Crystal record: HgSiBi2 (P3m1)

This crystal was derived from CdSiBi2 (P3m1; itself made from GaN by substitution) by replacing Cd by Hg.

GPAW relaxed the cell in PBEsol, with GPAW's PBE PAW data sets, plane waves to 550 eV, Gaussian smearing of 0.1 eV. A copy was also relaxed with the machine-learned potential MACE-MPA-0.

Computing times, on virtual CPUs of a shared server
Method | k-points | One run
PBEsol (GPAW) | 10×10×5 | 90 s on 2 CPUs
r2SCAN+rVV10 (VASP) | 10×10×5 | not given
MACE-MPA-0 | n/a | under 1 s on 1 CPU
One run is the wall time to compute the 4-atom cell from scratch, at fixed geometry with those k-points, plus any analysis of its bands, orbitals and charges, which differs between methods.

A machine-learned potential finds that this structure, once disturbed, distorts and gains at least 105 meV per atom. The density of states is a broadened average over interpolated bands, and can be 20% or more from the value at the Fermi level itself. The Fermi velocity is from interpolated bands, which at times puts it 10 to 20% too low.

data_HgSiBi2
_symmetry_space_group_name_H-M 'P3m1'
_symmetry_Int_Tables_number 156
_cell_length_a 4.554
_cell_length_b 4.554
_cell_length_c 7.541
_cell_angle_alpha 90
_cell_angle_beta 90
_cell_angle_gamma 120
loop_
_atom_site_label
_atom_site_fract_x
_atom_site_fract_y
_atom_site_fract_z
Si1 0.3333 0.6667 0.5115
Hg1 0 0 0.9935
Bi1 0.3333 0.6667 0.8648
Bi2 0 0 0.3801

At 0 K, MACE-MPA-0 finds a vibration that is very soft or unstable. In PBEsol it is unstable against its elements.

Property | PBEsol | MACE-MPA-0
Formation energy (eV/atom) | 0.362 | 0.319
Volume per atom (Å³) | 33.85 | 36.07
Bulk modulus (GPa) | n/a | 28
Density of states at E_F (states/eV per atom) | 0.51 | n/a
Mean Fermi velocity (10⁵ m/s) | 4.6 | n/a

It has no band gap in PBEsol.